Relaxed structures: PtTe2

The amount of Sb in PtTe2 was varied, by putting it in place of one Te atom in cells of 27, 18 and 9 atoms. In each cell the atoms and the lattice relaxed.

Sb substituting for Te in PtTe2 (P-3m1), 5.56% Sb, relaxed in PBE+D3(BJ) (VASP):
{"group": "R3m", "cell": {"a": 12.142, "c": 15.236}, "sites": [["Pt", "9b", 0.222, 0.444, 0.1118], ["Pt", "9b", 0.222, 0.444, 0.4447], ["Pt", "9b", 0.2221, 0.4442, 0.7772], ["Sb", "3a", 0, 0, 0.5333], ["Te", "3a", 0, 0, 0.1992], ["Te", "3a", 0, 0, 0.867], ["Te", "9b", 0.1099, 0.2198, 0.3573], ["Te", "9b", 0.1099, 0.2199, 0.6882], ["Te", "9b", 0.1102, 0.2205, 0.0204], ["Te", "18c", 0.0003, 0.3335, 0.867]]}

Sb substituting for Te in PtTe2 (P-3m1), 8.33% Sb, relaxed in PBE+D3(BJ) (VASP):
{"group": "P31m", "cell": {"a": 7.008, "c": 10.173}, "sites": [["Pt", "3c", 0, 0.334, 0.0002], ["Pt", "3c", 0, 0.3341, 0.4992], ["Sb", "1a", 0, 0, 0.3676], ["Te", "1a", 0, 0, 0.8664], ["Te", "2b", "1/3", "2/3", 0.3663], ["Te", "2b", "1/3", "2/3", 0.8669], ["Te", "3c", 0, 0.6705, 0.1345], ["Te", "3c", 0, 0.6729, 0.6326]]}

Sb substituting for Te in PtTe2 (P-3m1), 16.7% Sb, relaxed in PBE+D3(BJ) (VASP):
9
Lattice="-2.022 3.5022 5.0708 -2.022 -3.5022 5.0708 4.044 0 5.0708" pbc="T T T"
Pt -0.001 -0.002 5.065
Te -2.042 -1.192 6.427
Te 2.011 -1.138 6.427
Te 0.031 2.33 6.427
Sb 0 -2.335 8.799
Te -2.022 1.167 8.784
Te 2.022 1.167 8.788
Pt -4.041 0 10.136
Pt -0.001 0.002 10.136
